Relaxed structures: Hf2VS4Te2

One point defect at a time was put into a sheet of Hf2VS4Te2: S vacancy (next to 1 Hf and 2 V); V-on-Te antisite. The perfect cell has 27 atoms. Its lattice was held, and the atoms relaxed.

A neutral S vacancy (next to 1 Hf and 2 V) in a sheet of Hf2VS4Te2, 27-atom cell, spin-polarized, relaxed in r2SCAN:
26
Lattice="-1.9373 10.4892 0 -8.5801 -7.0082 0 0 0 16.6993" pbc="T T F"
Te -4.123 -0.762 6.315
Te -4.937 2.78 6.567
Te -5.556 6.129 6.567
S -1.305 1.461 6.835
S -2.634 8.659 6.835
S -8.53 3.848 6.949
S -7.277 -3.107 7.008
S -7.907 0.303 7.008
S -1.737 5.103 7.249
Hf -6.217 -1.148 8.024
V -0.698 3.149 8.214
V -1.465 7.298 8.214
Hf -6.045 -4.73 8.384
V -0.015 -0.003 8.374
Hf -3.239 1.219 8.37
Hf -7.336 2.259 8.384
Hf -4.527 8.194 8.37
Hf -3.844 4.714 8.477
S -8.03 -5.084 9.795
S -2.024 -0.374 9.781
S -9.317 1.881 9.795
S -2.591 3.057 9.81
S -3.266 6.709 9.81
Te -4.99 -2.657 10.148
Te -5.61 0.699 10.148
Te -6.254 4.268 10.232

A neutral S vacancy (next to 1 Hf and 2 V) in a sheet of Hf2VS4Te2, 27-atom cell, spin-polarized, relaxed in PBEsol:
26
Lattice="-1.8946 10.2583 0 -8.2623 -6.8301 0 0 0 16.6993" pbc="T T F"
Te -3.952 -0.73 6.302
Te -4.759 2.73 6.54
Te -5.364 6.009 6.54
S -1.24 1.424 6.816
S -2.544 8.485 6.816
S -8.277 3.775 6.901
S -7.047 -3.029 6.978
S -7.664 0.312 6.978
S -1.644 5 7.215
Hf -5.991 -1.106 8.06
V -0.701 3.058 8.215
V -1.457 7.151 8.215
Hf -5.806 -4.61 8.362
V -0.04 -0.007 8.363
Hf -3.15 1.183 8.389
Hf -7.069 2.232 8.362
Hf -4.414 8.028 8.389
Hf -3.706 4.62 8.488
S -7.77 -4.987 9.79
S -1.917 -0.354 9.83
S -9.038 1.882 9.79
S -2.452 3.005 9.842
S -3.111 6.575 9.842
Te -4.821 -2.603 10.195
Te -5.432 0.709 10.195
Te -6.047 4.187 10.253

A neutral V-on-Te antisite in a sheet of Hf2VS4Te2, 27-atom cell, spin-polarized, relaxed in r2SCAN:
27
Lattice="-1.9373 10.4892 0 -8.5801 -7.0082 0 0 0 16.6993" pbc="T T F"
Te -4.439 -0.767 6.434
Te -5.712 6.123 6.434
Te -5.049 2.683 6.619
S -2.272 8.62 6.698
S -7.302 -3.156 6.91
S -7.875 0.487 7.039
S -1.271 1.508 7.01
S -8.473 3.725 7.039
S -1.94 5.13 7.01
Hf -4.353 8.235 7.72
Hf -6.153 -4.799 8.304
Hf -6.816 -1.212 8.304
Hf -3.277 1.204 8.334
V -0.744 3.478 8.338
Hf -3.923 4.697 8.334
V -9.881 0.132 8.411
V -10.473 3.34 8.411
Hf -7.266 2.274 8.684
S -2.175 -0.605 9.644
S -3.539 6.781 9.644
S -8.049 -5.082 9.776
S -8.687 -1.625 9.776
S -2.752 3.107 9.786
S -9.297 1.899 9.969
V -3.694 -2.49 10.275
Te -5.527 0.421 10.268
Te -6.304 4.625 10.268

A neutral V-on-Te antisite in a sheet of Hf2VS4Te2, 27-atom cell, spin-polarized, relaxed in PBEsol:
27
Lattice="-1.8946 10.2583 0 -8.2623 -6.8301 0 0 0 16.6993" pbc="T T F"
Te -4.309 -0.69 6.345
Te -5.535 5.944 6.345
Te -4.897 2.632 6.576
S -2.18 8.438 6.735
S -7.079 -3.075 6.859
S -1.17 1.476 6.996
S -1.829 5.043 6.996
S -7.602 0.483 7.081
S -8.19 3.672 7.081
Hf -4.3 8.046 7.717
Hf -5.874 -4.591 8.334
Hf -6.495 -1.229 8.334
Hf -3.166 1.171 8.327
Hf -3.802 4.614 8.327
V -9.552 0.161 8.431
V -10.128 3.276 8.431
V -0.706 3.406 8.351
Hf -6.978 2.247 8.697
S -2.098 -0.594 9.666
S -3.435 6.644 9.666
S -7.788 -4.973 9.78
S -8.419 -1.556 9.78
S -2.623 3.052 9.794
S -9.027 1.869 9.99
V -3.665 -2.445 10.152
Te -5.29 0.401 10.324
Te -6.06 4.575 10.324
